Relaxed structures: Ga2AlNAs2

In Ga2AlNAs2, one Ga atom in 10 (next to 4 As) was replaced by Zn or Sn. All runs used one cell of 30 atoms, in which the atoms and the lattice relaxed.

Zn substituting for Ga (next to 4 As) in Ga2AlNAs2 (Imm2), 1 in 10, relaxed in PBEsol (VASP):
30
Lattice="7.2728 -3.7978 0 -3.6264 -7.5759 0 5.4496 1.889 -7.829" pbc="T T T"
Al 1.833 -5.687 -7.407
Al 5.458 -5.691 -7.403
Al 9.083 -5.694 -7.407
Al 5.454 -1.9 -7.403
Al 9.088 -1.906 -7.403
N 3.644 -5.674 -6.597
N 7.272 -5.708 -6.597
N 3.63 -1.899 -6.593
N 7.271 -1.903 -6.603
N 10.912 -1.906 -6.593
Ga 3.649 -7.593 -5.642
Ga 7.265 -7.608 -5.624
Ga 3.65 -3.773 -5.624
Ga 7.266 -3.788 -5.642
Ga 3.634 -0.004 -5.63
As 1.833 -7.562 -4.067
As 5.454 -7.56 -4.077
As 1.821 -3.792 -4.061
As 5.461 -3.822 -4.077
As 9.082 -3.819 -4.067
Ga 5.465 -9.468 -2.648
Ga 1.871 -5.678 -2.588
Zn 5.458 -5.691 -2.648
Ga 1.771 -1.906 -2.588
Ga 5.451 -1.913 -2.648
As 3.644 -9.479 -1.093
As 0.009 -5.685 -1.087
As 3.701 -5.687 -1.053
As -0.058 -1.897 -1.053
As 3.633 -1.899 -1.087

Sn substituting for Ga (next to 4 As) in Ga2AlNAs2 (Imm2), 1 in 10, relaxed in PBEsol (VASP):
30
Lattice="7.4118 -3.835 0 -3.7011 -7.6605 0 5.5564 1.9127 -7.7727" pbc="T T T"
Al 9.266 -5.771 -7.314
Al 1.854 -5.729 -7.314
Al 5.56 -5.75 -7.339
Al 5.555 -1.943 -7.312
Al 9.266 -1.896 -7.312
N 3.701 -1.902 -6.558
N 7.411 -1.919 -6.554
N 11.121 -1.936 -6.558
N 7.408 -5.766 -6.549
N 3.713 -5.733 -6.549
Ga 3.68 -7.656 -5.634
Ga 7.432 -7.666 -5.628
Ga 3.688 -3.834 -5.628
Ga 7.44 -3.843 -5.634
Ga 3.705 -0.002 -5.607
As 5.556 -7.797 -4.127
As 1.855 -7.65 -4.066
As 1.854 -3.832 -4.068
As 9.265 -3.849 -4.066
As 5.565 -3.702 -4.127
Ga 5.556 -9.64 -2.551
Ga 1.805 -5.741 -2.611
Sn 5.56 -5.75 -2.587
Ga 1.904 -1.924 -2.611
Ga 5.564 -1.859 -2.551
As 3.71 -9.58 -1.054
As -0.004 -5.746 -1.06
As 3.713 -1.918 -1.06
As 3.581 -5.745 -0.997
As 0.127 -1.919 -0.997
